Relaxed structures: WMo2SnS8

One point defect at a time was put into WMo2SnS8: S vacancy (site 1 of 8); S vacancy (site 2 of 8); O interstitial. The perfect cell has 36 atoms. Its lattice was held, and the atoms relaxed.

A neutral S vacancy (site 1 of 8) in WMo2SnS8 (P3m1), 36-atom cell, relaxed in rVV10 (doubtful: the cells may differ in a second way, such as a distortion that only some of them made, so their differences needn't come from the stated change):
35
Lattice="4.9854 -2.8783 0 0 5.7566 0 0 0 24.6453" pbc="T T T"
S 1.803 -0.929 1.517
S 0.138 1.949 1.522
S 3.463 1.946 1.517
Mo 3.462 -1.893 3.063
Mo 1.801 0.989 3.063
Mo 0.142 3.869 3.063
S 1.81 -0.927 4.599
S 3.464 1.938 4.599
S 0.133 1.952 4.614
S 2.12 2.96 7.507
S 0.253 5.484 7.507
Sn 4.819 -0.754 8.314
Sn 1.722 -0.929 9.472
Sn 3.422 2.017 9.472
S 1.325 1.263 10.483
S 3.452 -1.786 10.966
S 0.044 3.825 10.966
S 1.728 -0.883 13.922
S 0.068 1.989 13.927
S 3.385 1.988 13.922
W 3.388 -1.848 15.471
W 1.728 1.031 15.476
W 0.066 3.911 15.471
S 1.728 -0.889 17.02
S 0.065 1.991 17.02
S 3.391 1.991 17.02
S 3.427 -1.869 20.053
S 1.765 1.009 20.052
S 0.103 3.888 20.053
Mo 1.765 -0.91 21.596
Mo 0.104 1.969 21.596
Mo 3.427 1.969 21.596
S 3.428 -1.869 23.139
S 1.766 1.009 23.139
S 0.104 3.887 23.139

A neutral S vacancy (site 2 of 8) in WMo2SnS8 (P3m1), 36-atom cell, relaxed in rVV10:
{"group": "P31m", "cell": {"a": 5.757, "c": 24.645}, "sites": [["Mo", "1a", 0, 0, 0.8756], ["Mo", "2b", "1/3", "2/3", 0.8758], ["Mo", "3c", 0, 0.3444, 0.124], ["S", "1a", 0, 0, 0.067], ["S", "1a", 0, 0, 0.5634], ["S", "1a", 0, 0, 0.6892], ["S", "2b", "1/3", "2/3", 0.06], ["S", "2b", "1/3", "2/3", 0.1867], ["S", "2b", "1/3", "2/3", 0.5636], ["S", "2b", "1/3", "2/3", 0.6892], ["S", "3c", 0, 0.3262, 0.3053], ["S", "3c", 0, 0.3328, 0.9383], ["S", "3c", 0, 0.3335, 0.8131], ["S", "3c", 0, 0.3395, 0.4419], ["Sn", "1a", 0, 0, 0.3766], ["Sn", "2b", "1/3", "2/3", 0.3722], ["W", "3c", 0, 0.3333, 0.6263]]}

A neutral S vacancy (site 2 of 8) in WMo2SnS8 (P3m1), 36-atom cell, relaxed in r2SCAN+rVV10:
{"group": "P31m", "cell": {"a": 5.672, "c": 24.725}, "sites": [["Mo", "1a", 0, 0, 0.8753], ["Mo", "2b", "1/3", "2/3", 0.8754], ["Mo", "3c", 0, 0.3421, 0.1237], ["S", "1a", 0, 0, 0.0668], ["S", "1a", 0, 0, 0.5645], ["S", "1a", 0, 0, 0.6882], ["S", "2b", "1/3", "2/3", 0.0608], ["S", "2b", "1/3", "2/3", 0.1853], ["S", "2b", "1/3", "2/3", 0.5646], ["S", "2b", "1/3", "2/3", 0.6882], ["S", "3c", 0, 0.3301, 0.3076], ["S", "3c", 0, 0.3329, 0.9371], ["S", "3c", 0, 0.3335, 0.8137], ["S", "3c", 0, 0.336, 0.4408], ["Sn", "1a", 0, 0, 0.3754], ["Sn", "2b", "1/3", "2/3", 0.3736], ["W", "3c", 0, "1/3", 0.6264]]}

A neutral O interstitial in WMo2SnS8 (P3m1), 36-atom cell, relaxed in rVV10:
{"group": "P31m", "cell": {"a": 5.757, "c": 24.645}, "sites": [["Mo", "1a", 0, 0, 0.1268], ["Mo", "2b", "1/3", "2/3", 0.1267], ["Mo", "3c", 0, 0.6526, 0.8842], ["O", "1a", 0, 0, 0.7673], ["S", "1a", 0, 0, 0.3037], ["S", "1a", 0, 0, 0.4397], ["S", "1a", 0, 0, 0.8279], ["S", "1a", 0, 0, 0.944], ["S", "2b", "1/3", "2/3", 0.3037], ["S", "2b", "1/3", "2/3", 0.4397], ["S", "2b", "1/3", "2/3", 0.8199], ["S", "2b", "1/3", "2/3", 0.9476], ["S", "3c", 0, 0.6639, 0.6801], ["S", "3c", 0, 0.6666, 0.1892], ["S", "3c", 0, 0.667, 0.0643], ["S", "3c", 0, 0.6675, 0.5549], ["Sn", "3c", 0, 0.6667, 0.3718], ["W", "1a", 0, 0, 0.6179], ["W", "2b", "1/3", "2/3", 0.6172]]}

A neutral O interstitial in WMo2SnS8 (P3m1), 36-atom cell, relaxed in r2SCAN+rVV10:
{"group": "P31m", "cell": {"a": 5.672, "c": 24.725}, "sites": [["Mo", "1a", 0, 0, 0.1268], ["Mo", "2b", "1/3", "2/3", 0.1267], ["Mo", "3c", 0, 0.654, 0.8847], ["O", "1a", 0, 0, 0.7693], ["S", "1a", 0, 0, 0.3051], ["S", "1a", 0, 0, 0.438], ["S", "1a", 0, 0, 0.8287], ["S", "1a", 0, 0, 0.9437], ["S", "2b", "1/3", "2/3", 0.3051], ["S", "2b", "1/3", "2/3", 0.438], ["S", "2b", "1/3", "2/3", 0.8215], ["S", "2b", "1/3", "2/3", 0.9471], ["S", "3c", 0, 0.6644, 0.6787], ["S", "3c", 0, 0.6666, 0.1883], ["S", "3c", 0, 0.6669, 0.0652], ["S", "3c", 0, 0.6674, 0.5553], ["Sn", "3c", 0, 0.6667, 0.3717], ["W", "1a", 0, 0, 0.6174], ["W", "2b", "1/3", "2/3", 0.6168]]}
